Relaxed structures: CuAl5

One point defect at a time was put into CuAl5: Al vacancy (site 2 of 5); Cu vacancy. The perfect cell has 48 atoms. Its lattice was held, and the atoms relaxed.

CuAl5 (P-3m1), relaxed in r2SCAN:
{"group": "P-3m1", "cell": {"a": 2.795, "c": 26.816}, "sites": [["Al", "2d", "1/3", "2/3", 0.044], ["Al", "2d", "1/3", "2/3", 0.2174], ["Al", "2d", "1/3", "2/3", 0.3687], ["Al", "2d", "1/3", "2/3", 0.5436], ["Al", "2d", "1/3", "2/3", 0.8692], ["Cu", "2d", "1/3", "2/3", 0.707]]}

A neutral Al vacancy (site 2 of 5) in CuAl5 (P-3m1), 48-atom cell, relaxed in PBEsol:
{"group": "P3m1", "cell": {"a": 5.617, "c": 26.861}, "sites": [["Al", "1a", 0, 0, 0.0455], ["Al", "1a", 0, 0, 0.3667], ["Al", "1a", 0, 0, 0.5426], ["Al", "1a", 0, 0, 0.8698], ["Al", "1b", "1/3", "2/3", 0.1342], ["Al", "1b", "1/3", "2/3", 0.4538], ["Al", "1b", "1/3", "2/3", 0.6313], ["Al", "1b", "1/3", "2/3", 0.7816], ["Al", "1b", "1/3", "2/3", 0.9582], ["Al", "3d", 0.3292, 0.1646, 0.1346], ["Al", "3d", 0.3324, 0.1662, 0.6314], ["Al", "3d", 0.333, 0.1665, 0.7817], ["Al", "3d", 0.3336, 0.1668, 0.4545], ["Al", "3d", 0.3341, 0.1671, 0.9576], ["Al", "3d", 0.5, 0, 0.8693], ["Al", "3d", 0.5, 0, 0.5425], ["Al", "3d", 0.5004, 0.0008, 0.3654], ["Al", "3d", 0.5004, 0.0009, 0.0467], ["Al", "3d", 0.502, 0.004, 0.2188], ["Cu", "1a", 0, 0, 0.7067], ["Cu", "1b", "1/3", "2/3", 0.2907], ["Cu", "3d", 0.3202, 0.1601, 0.2913], ["Cu", "3d", 0.5001, 0.0002, 0.7064]]}

A neutral Al vacancy (site 2 of 5) in CuAl5 (P-3m1), 48-atom cell, relaxed in r2SCAN:
{"group": "P3m1", "cell": {"a": 5.59, "c": 26.816}, "sites": [["Al", "1a", 0, 0, 0.0453], ["Al", "1a", 0, 0, 0.367], ["Al", "1a", 0, 0, 0.5426], ["Al", "1a", 0, 0, 0.8702], ["Al", "1b", "1/3", "2/3", 0.1336], ["Al", "1b", "1/3", "2/3", 0.4542], ["Al", "1b", "1/3", "2/3", 0.6307], ["Al", "1b", "1/3", "2/3", 0.7825], ["Al", "1b", "1/3", "2/3", 0.9581], ["Al", "3d", 0.3299, 0.165, 0.1336], ["Al", "3d", 0.3325, 0.1662, 0.6308], ["Al", "3d", 0.3331, 0.1665, 0.7825], ["Al", "3d", 0.3334, 0.1667, 0.4547], ["Al", "3d", 0.3339, 0.167, 0.9576], ["Al", "3d", 0.5001, 0.0001, 0.5425], ["Al", "3d", 0.5001, 0.0001, 0.8696], ["Al", "3d", 0.5002, 0.0004, 0.3663], ["Al", "3d", 0.5003, 0.0005, 0.0464], ["Al", "3d", 0.5021, 0.0042, 0.2178], ["Cu", "1a", 0, 0, 0.7069], ["Cu", "1b", "1/3", "2/3", 0.2905], ["Cu", "3d", 0.325, 0.1625, 0.2915], ["Cu", "3d", 0.5, 0, 0.7065]]}

A neutral Cu vacancy in CuAl5 (P-3m1), 48-atom cell, relaxed in PBEsol:
{"group": "P3m1", "cell": {"a": 5.617, "c": 26.861}, "sites": [["Al", "1a", 0, 0, 0.1323], ["Al", "1a", 0, 0, 0.4549], ["Al", "1a", 0, 0, 0.6313], ["Al", "1a", 0, 0, 0.7817], ["Al", "1a", 0, 0, 0.9568], ["Al", "1c", "2/3", "1/3", 0.046], ["Al", "1c", "2/3", "1/3", 0.2203], ["Al", "1c", "2/3", "1/3", 0.366], ["Al", "1c", "2/3", "1/3", 0.5419], ["Al", "1c", "2/3", "1/3", 0.869], ["Al", "3d", 0.0005, 0.5002, 0.1334], ["Al", "3d", 0.0006, 0.5003, 0.454], ["Al", "3d", 0.1637, 0.3275, 0.2208], ["Al", "3d", 0.1639, 0.3277, 0.3653], ["Al", "3d", 0.1665, 0.3331, 0.8692], ["Al", "3d", 0.1666, 0.3332, 0.0454], ["Al", "3d", 0.1669, 0.3337, 0.5427], ["Al", "3d", 0.5, 0.0001, 0.7817], ["Al", "3d", 0.5002, 0.0003, 0.9567], ["Al", "3d", 0.5003, 0.0006, 0.6313], ["Cu", "1c", "2/3", "1/3", 0.7066], ["Cu", "3d", 0.0014, 0.5007, 0.293], ["Cu", "3d", 0.1667, 0.3335, 0.7065]]}

A neutral Cu vacancy in CuAl5 (P-3m1), 48-atom cell, relaxed in r2SCAN:
{"group": "P3m1", "cell": {"a": 5.59, "c": 26.816}, "sites": [["Al", "1a", 0, 0, 0.1318], ["Al", "1a", 0, 0, 0.455], ["Al", "1a", 0, 0, 0.6307], ["Al", "1a", 0, 0, 0.7826], ["Al", "1a", 0, 0, 0.9569], ["Al", "1c", "2/3", "1/3", 0.0456], ["Al", "1c", "2/3", "1/3", 0.2196], ["Al", "1c", "2/3", "1/3", 0.3663], ["Al", "1c", "2/3", "1/3", 0.542], ["Al", "1c", "2/3", "1/3", 0.8695], ["Al", "3d", 0.0001, 0.5, 0.1327], ["Al", "3d", 0.0001, 0.5001, 0.4543], ["Al", "3d", 0.1643, 0.3286, 0.2195], ["Al", "3d", 0.1645, 0.3289, 0.3663], ["Al", "3d", 0.1666, 0.3332, 0.8696], ["Al", "3d", 0.1666, 0.3332, 0.0451], ["Al", "3d", 0.1669, 0.3338, 0.5428], ["Al", "3d", 0.5001, 0.0001, 0.7825], ["Al", "3d", 0.5001, 0.0002, 0.9568], ["Al", "3d", 0.5003, 0.0005, 0.6308], ["Cu", "1c", "2/3", "1/3", 0.7068], ["Cu", "3d", 0.0025, 0.5013, 0.2929], ["Cu", "3d", 0.1667, 0.3334, 0.7067]]}
